Pt6CdAl (P4/mmm)

This crystal was modelled from Pt6InAl (P4/mmm) by replacing In by Cd.

VASP relaxed the cell in r2SCAN, with PBE PAW potentials (Al, Cd, Pt), a 450 eV cutoff, Gaussian smearing of 0.1 eV. That geometry also served for the hybrid HSE06 (VASP). A copy was also relaxed with PBEsol (VASP) and the machine-learned potential PET-OMat-S.

Computing times, on virtual CPUs of a shared Intel Xeon server
Method | k-points | One run
r2SCAN (VASP) | 9×9×5 | 3.2 min on 1 CPU
PBEsol (VASP) | 9×9×5 | 68 s on 1 CPU
r2SCAN-L (VASP) | 9×9×5 | 3.1 min on 1 CPU
HSE06 (VASP) | 8×8×4 | 12 min on 16 CPUs
HSEsol (VASP) | 8×8×4 | 30 min on 16 CPUs
PET-OMat-S | n/a | under 1 s on 1 CPU
One run is the wall time to compute the 8-atom cell from scratch, at fixed geometry with those k-points, plus any analysis of its bands, orbitals and charges, which differs between methods. HSE06 (VASP) takes its exact exchange from every second k-point along each axis. HSEsol (VASP) takes its exact exchange from every second k-point along each axis.

HSE06 tends to make a metal's bands too wide and its moments too large, so a GGA is often nearer to measurement. The density of states is a broadened average over interpolated bands, and can be 20% or more from the value at the Fermi level itself.

The crystal is tetragonal (P4/mmm). Its primitive cell in POSCAR format:
Pt6CdAl
1.0
3.9545 0 0
0 3.9545 0
0 0 7.8972
Al Cd Pt
1 1 6
Direct
0.5 0.5 0.5
0.5 0.5 0
0 0 0
0 0 0.5
0 0.5 0.2633
0 0.5 0.7367
0.5 0 0.2633
0.5 0 0.7367

Property | Method and value
Formation energy (eV/atom) | r2SCAN gives −0.474, PBEsol gives −0.438, PET-OMat-S gives −0.439
Volume per atom (Å³) | r2SCAN gives 15.44, PBEsol gives 15.15, PET-OMat-S gives 15.76
Bulk modulus (GPa) | r2SCAN gives 227, PBEsol gives 237, PET-OMat-S gives 193
Density of states at E_F (states/eV per atom) | r2SCAN gives 0.77, HSE06 gives 0.54, PBEsol gives 0.78
Shear modulus (GPa) | r2SCAN gives 70, PBEsol gives 77, PET-OMat-S gives 52
Debye temperature from elasticity (K) | r2SCAN gives 268, PBEsol gives 280, PET-OMat-S gives 234
Highest phonon at Γ (cm⁻¹) | PBEsol gives 254, PET-OMat-S gives 233

It has no band gap in r2SCAN, and the states at the Fermi level are mainly Pt d. It has none in HSE06 or HSEsol either.

At 0 K, PBEsol finds no imaginary vibration at the zone centre.